Monoclinic AuCuF6 from first principles

The starting structure is a calculated one from the Alexandria database (agm005784268).

Our DFT code relaxed the cell in PBEsol, with our DFT code's soft PAW datasets, plane waves to 420 eV, Gaussian smearing of 0.02 eV. That geometry also served for the hybrid HSE06 (our DFT code). A copy was also relaxed with the machine-learned potential SevenNet-0.

Computing times, on virtual CPUs of a shared AMD EPYC server
Method | k-points | One run
PBEsol (our DFT code) | 6×5×3 | 51 s on 1 CPU
TASK (VASP) | 6×5×3 | not given
r2SCAN (our DFT code) | 6×5×3 | 42 s on 1 CPU
HISS (our DFT code) | 3×3×2 | 82 s on 1 CPU
HSE06 (our DFT code) | 3×3×2 | 76 s on 1 CPU
SevenNet-0 | n/a | under 1 s on 1 CPU
PBEsol+DMFT (w2dynamics) | 6×6×4 | not given
One run is the wall time to compute the 16-atom cell from scratch, at fixed geometry with those k-points, plus any analysis of its bands, orbitals and charges, which differs between methods. Semilocal runs correct the energies, forces and stresses of HISS (our DFT code) and HSE06 (our DFT code) for a coarse k-mesh, and a single run's time leaves them out. DMFT's k-points and times are for primitive cells, which can have fewer atoms, and one run covers its bands and all the iterations of its loop.

The HSE06 k-mesh is coarse, which can put its gap about 0.1 eV off.

The crystal is monoclinic (P21/c). Its primitive cell in fractional coordinates:
a, b, c = 5.375, 5.503, 9.384 Å; α, β, γ = 90°, 124.95°, 90°
F 0.164 0.5122 0.7462
F 0.836 0.4878 0.2538
F 0.836 0.0122 0.7538
F 0.164 0.9878 0.2462
F 0.2462 0.2151 0.5412
F 0.7538 0.7849 0.4588
F 0.7538 0.7151 0.9588
F 0.2462 0.2849 0.0412
F 0.3284 0.7062 0.5407
F 0.6716 0.2938 0.4593
F 0.6716 0.2062 0.9593
F 0.3284 0.7938 0.0407
Cu 0 0.5 0.5
Cu 0 0 0
Au 0.5 0.5 0
Au 0.5 0 0.5

Cu has 6 F at 1.94 to 1.95 Å; Au has 6 F at 2.00 Å.

At 0 K, PBEsol finds no imaginary vibration at the zone centre.

Property | Method and value
Band gap (eV) | PBEsol gives 0.10, HSE06 gives 0.34
Formation energy (eV/atom) | PBEsol gives −1.173, SevenNet-0 gives −1.144
Volume per atom (Å³) | PBEsol gives 14.22, SevenNet-0 gives 13.59
Bulk modulus (GPa) | PBEsol gives 28, SevenNet-0 gives 27
Shear modulus (GPa) | PBEsol gives 19, SevenNet-0 gives 11
Debye temperature from elasticity (K) | PBEsol gives 253, SevenNet-0 gives 190

Dynamical mean-field theory (PBEsol+DMFT in w2dynamics; U = 9.4 eV and J = 0.98 eV on Cu d; a static U of 12 eV on F p) describes the paramagnet at 600 K. Such results depend on U and J, and some true Mott insulators stay metals. The paramagnet is a semimetal, or has a gap too narrow to survive at this temperature. It has no large unscreened d moment.